Relaxed structures: PbSnTe2

The Sn and Pb atoms of PbSnTe2 were arranged in different patterns on the sites that they share. All patterns used one cell of 12 atoms with 6 of these sites, and the atoms and the lattice relaxed.

PbSnTe2 (Pmm2), relaxed in HSE06 (VASP):
{"group": "Pmm2", "cell": {"a": 4.543, "b": 6.434, "c": 13.751}, "sites": [["Pb", "1b", 0, 0.5, 0.331], ["Pb", "1b", 0, 0.5, 0.9947], ["Pb", "1c", 0.5, 0, 0.4934], ["Sn", "1b", 0, 0.5, 0.6653], ["Sn", "1c", 0.5, 0, 0.1588], ["Sn", "1c", 0.5, 0, 0.8279], ["Te", "1a", 0, 0, 0.006], ["Te", "1a", 0, 0, 0.3339], ["Te", "1a", 0, 0, 0.6763], ["Te", "1d", 0.5, 0.5, 0.1701], ["Te", "1d", 0.5, 0.5, 0.51], ["Te", "1d", 0.5, 0.5, 0.8327]]}

PbSnTe2 (Pmm2), relaxed in PBEsol (GPAW):
{"group": "Pmm2", "cell": {"a": 4.486, "b": 6.365, "c": 13.483}, "sites": [["Pb", "1b", 0, 0.5, 0.3347], ["Pb", "1b", 0, 0.5, 0.9979], ["Pb", "1c", 0.5, 0, 0.4976], ["Sn", "1b", 0, 0.5, 0.6676], ["Sn", "1c", 0.5, 0, 0.1622], ["Sn", "1c", 0.5, 0, 0.8321], ["Te", "1a", 0, 0, 0.0011], ["Te", "1a", 0, 0, 0.329], ["Te", "1a", 0, 0, 0.6725], ["Te", "1d", 0.5, 0.5, 0.1681], ["Te", "1d", 0.5, 0.5, 0.507], ["Te", "1d", 0.5, 0.5, 0.8301]]}

PbSnTe2 (Pmm2), relaxed in r2SCAN (VASP):
{"group": "Pmm2", "cell": {"a": 4.546, "b": 6.468, "c": 13.839}, "sites": [["Pb", "1b", 0, 0.5, 0.3291], ["Pb", "1b", 0, 0.5, 0.993], ["Pb", "1c", 0.5, 0, 0.4922], ["Sn", "1b", 0, 0.5, 0.664], ["Sn", "1c", 0.5, 0, 0.1577], ["Sn", "1c", 0.5, 0, 0.8267], ["Te", "1a", 0, 0, 0.0077], ["Te", "1a", 0, 0, 0.3353], ["Te", "1a", 0, 0, 0.6778], ["Te", "1d", 0.5, 0.5, 0.1711], ["Te", "1d", 0.5, 0.5, 0.5117], ["Te", "1d", 0.5, 0.5, 0.8338]]}

PbSnTe2 (P4/mmm), relaxed in HSE06 (VASP):
{"group": "P4/mmm", "cell": {"a": 4.554, "c": 6.434}, "sites": [["Pb", "1a", 0, 0, 0], ["Sn", "1d", 0.5, 0.5, 0.5], ["Te", "1b", 0, 0, 0.5], ["Te", "1c", 0.5, 0.5, 0]]}

PbSnTe2 (Pmmm), relaxed in HSE06 (VASP):
{"group": "Pmmm", "cell": {"a": 4.548, "b": 6.433, "c": 13.669}, "sites": [["Pb", "1e", 0, 0.5, 0], ["Pb", "2s", 0.5, 0, 0.1693], ["Sn", "1d", 0.5, 0, 0.5], ["Sn", "2r", 0, 0.5, 0.3362], ["Te", "1a", 0, 0, 0], ["Te", "1h", 0.5, 0.5, 0.5], ["Te", "2q", 0, 0, 0.3383], ["Te", "2t", 0.5, 0.5, 0.1719]]}

PbSnTe2 (Pmmm), relaxed in PBEsol (GPAW):
{"group": "Pmmm", "cell": {"a": 4.486, "b": 6.369, "c": 13.481}, "sites": [["Pb", "1e", 0, 0.5, 0], ["Pb", "2s", 0.5, 0, 0.1692], ["Sn", "1d", 0.5, 0, 0.5], ["Sn", "2r", 0, 0.5, 0.3361], ["Te", "1a", 0, 0, 0], ["Te", "1h", 0.5, 0.5, 0.5], ["Te", "2q", 0, 0, 0.3383], ["Te", "2t", 0.5, 0.5, 0.1719]]}

PbSnTe2 (Pmmm), relaxed in r2SCAN (VASP):
{"group": "Pmmm", "cell": {"a": 4.559, "b": 6.468, "c": 13.696}, "sites": [["Pb", "1e", 0, 0.5, 0], ["Pb", "2s", 0.5, 0, 0.1694], ["Sn", "1d", 0.5, 0, 0.5], ["Sn", "2r", 0, 0.5, 0.3363], ["Te", "1a", 0, 0, 0], ["Te", "1h", 0.5, 0.5, 0.5], ["Te", "2q", 0, 0, 0.3384], ["Te", "2t", 0.5, 0.5, 0.172]]}
